Relaxed structures: WMoSSe3

One point defect at a time was put into WMoSSe3: Se vacancy (site 1 of 3); W-on-Se antisite (site 2 of 3). The perfect cell has 24 atoms. Its lattice was held, and the atoms relaxed.

WMoSSe3 (P3m1), relaxed in rev-vdW-DF2 (VASP):
{"group": "P3m1", "cell": {"a": 3.267, "c": 12.892}, "sites": [["Mo", "1c", "2/3", "1/3", 0.7525], ["S", "1c", "2/3", "1/3", 0.1239], ["Se", "1b", "1/3", "2/3", 0.6216], ["Se", "1b", "1/3", "2/3", 0.8837], ["Se", "1c", "2/3", "1/3", 0.3755], ["W", "1b", "1/3", "2/3", 0.2428]]}

A neutral Se vacancy (site 1 of 3) in WMoSSe3 (P3m1), 24-atom cell, relaxed in rev-vdW-DF2 (VASP):
{"group": "P3m1", "cell": {"a": 6.534, "c": 12.892}, "sites": [["Mo", "1b", "1/3", "2/3", 0.2487], ["Mo", "3d", 0.3225, 0.1613, 0.2479], ["S", "1b", "1/3", "2/3", 0.8749], ["S", "3d", 0.3337, 0.1668, 0.875], ["Se", "1a", 0, 0, 0.1149], ["Se", "1b", "1/3", "2/3", 0.6234], ["Se", "3d", 0.0009, 0.5005, 0.3788], ["Se", "3d", 0.3326, 0.1663, 0.6235], ["Se", "3d", 0.5028, 0.0057, 0.1188], ["W", "1a", 0, 0, 0.7565], ["W", "3d", 0.5, 0, 0.7561]]}

A neutral W-on-Se antisite (site 2 of 3) in WMoSSe3 (P3m1), 24-atom cell, spin-polarized, relaxed in rev-vdW-DF2 (VASP):
{"group": "P3m1", "cell": {"a": 6.534, "c": 12.892}, "sites": [["Mo", "1a", 0, 0, 0.2508], ["Mo", "3d", 0.5003, 0.0005, 0.2532], ["S", "1a", 0, 0, 0.8763], ["S", "3d", 0.5008, 0.0017, 0.8715], ["Se", "1c", "2/3", "1/3", 0.1214], ["Se", "1c", "2/3", "1/3", 0.384], ["Se", "3d", 0.1645, 0.3289, 0.3841], ["Se", "3d", 0.1674, 0.3349, 0.1209], ["Se", "3d", 0.502, 0.004, 0.6194], ["W", "1a", 0, 0, 0.6069], ["W", "1c", "2/3", "1/3", 0.7538], ["W", "3d", 0.161, 0.3221, 0.7531]]}
